Relaxed structures: Ti2Ni2AlP

One point defect at a time was put into Ti2Ni2AlP: Ti vacancy (10-fold site); Ti vacancy (4-fold site). The perfect cell has 24 atoms. Its lattice was held, and the atoms relaxed.

A neutral Ti vacancy (10-fold site) in Ti2Ni2AlP (R3m), 24-atom cell, relaxed in PBE:
{"group": "R3m", "cell": {"a": 7.921, "c": 19.506}, "sites": [["Al", "3a", 0, 0, 0.7461], ["Al", "9b", 0.0274, 0.5137, 0.7467], ["Ni", "3a", 0, 0, 0.145], ["Ni", "3a", 0, 0, 0.6193], ["Ni", "9b", 0.0034, 0.5017, 0.6225], ["Ni", "9b", 0.1667, 0.3334, 0.4589], ["P", "3a", 0, 0, 0.2569], ["P", "9b", 0.0006, 0.5003, 0.2496], ["Ti", "3a", 0, 0, 0.4961], ["Ti", "9b", 0.0012, 0.5006, 0.9978], ["Ti", "9b", 0.011, 0.5055, 0.5035]]}

A neutral Ti vacancy (4-fold site) in Ti2Ni2AlP (R3m), 24-atom cell, spin-polarized, relaxed in PBE:
{"group": "R3m", "cell": {"a": 7.921, "c": 19.506}, "sites": [["Al", "3a", 0, 0, 0.2482], ["Al", "9b", 0.1679, 0.3358, 0.5836], ["Ni", "3a", 0, 0, 0.12], ["Ni", "3a", 0, 0, 0.6295], ["Ni", "9b", 0.0018, 0.5009, 0.6291], ["Ni", "9b", 0.1669, 0.3338, 0.4565], ["P", "3a", 0, 0, 0.7495], ["P", "9b", 0.1682, 0.3365, 0.0827], ["Ti", "3a", 0, 0, 0.4993], ["Ti", "9b", 0.167, 0.3339, 0.8303], ["Ti", "9b", 0.1681, 0.3362, 0.3351]]}
